Cd2ZnBr6 (P-3m1)

This crystal was modelled from Cd2ZnCl6 (P-3m1; itself made from CdCl2 by substitution) by replacing Cl by Br.

The geometry is from PBE+D3(BJ) (Quantum ESPRESSO, 45 Ry cutoff) under symmetry constraints. Single-point runs followed with the hybrid HSE06@PBE (GPAW) and GLLB-SC (GPAW). Values from the machine-learned potential PET-OMAD-S+D3(BJ) follow a separate relaxation.

Computing times, on virtual CPUs of a shared server
Method | k-points | One run
PBE+D3(BJ) (Quantum ESPRESSO) | 7×7×2 | not given
GLLB-SC (GPAW) | 7×7×2 | 82 s on 2 CPUs
HSE06@PBE (GPAW) | 4×4×1 | 92 s on 2 CPUs
PET-OMAD-S+D3(BJ) | n/a | under 1 s on 1 CPU
One run is the wall time to compute the 9-atom cell from scratch, at fixed geometry with those k-points, plus any analysis of its bands, orbitals and charges, which differs between methods.

The formation energy's elemental references include the Br2 molecule.

The crystal is trigonal, P-3m1 (No. 164), with a = 3.907 Å, c = 18.907 Å. Its sites are Br 2d (1/3, 2/3, 0.4245), 2d (2/3, 1/3, 0.0836), 2c (0, 0, 0.2557); Zn 1b (0, 0, 1/2); Cd 2d (1/3, 2/3, 0.1696). Zn has 6 Br at 2.67 Å; Cd has 6 Br at 2.78 Å.

Band gap (eV): PBE+D3(BJ) gives 2.78, HSE06@PBE gives 3.87, GLLB-SC gives 4.71
Formation energy (eV/atom): PBE+D3(BJ) gives −1.044, PET-OMAD-S+D3(BJ) gives −1.054
Volume per atom (Å³): PBE+D3(BJ) gives 27.77, PET-OMAD-S+D3(BJ) gives 25.60
Bulk modulus (GPa): PET-OMAD-S+D3(BJ) gives 27
Harmonic-mean electron mass (m_e): GLLB-SC gives 0.311
Highest TO phonon at Γ (cm⁻¹): PET-OMAD-S+D3(BJ) gives 200

In PBE+D3(BJ) the gap is direct; the valence edge is mainly Br p; the conduction edge is mainly Cd s, Zn s and Br p.

At 0 K, PBE+D3(BJ) in the program GPAW finds no imaginary vibration at the zone centre.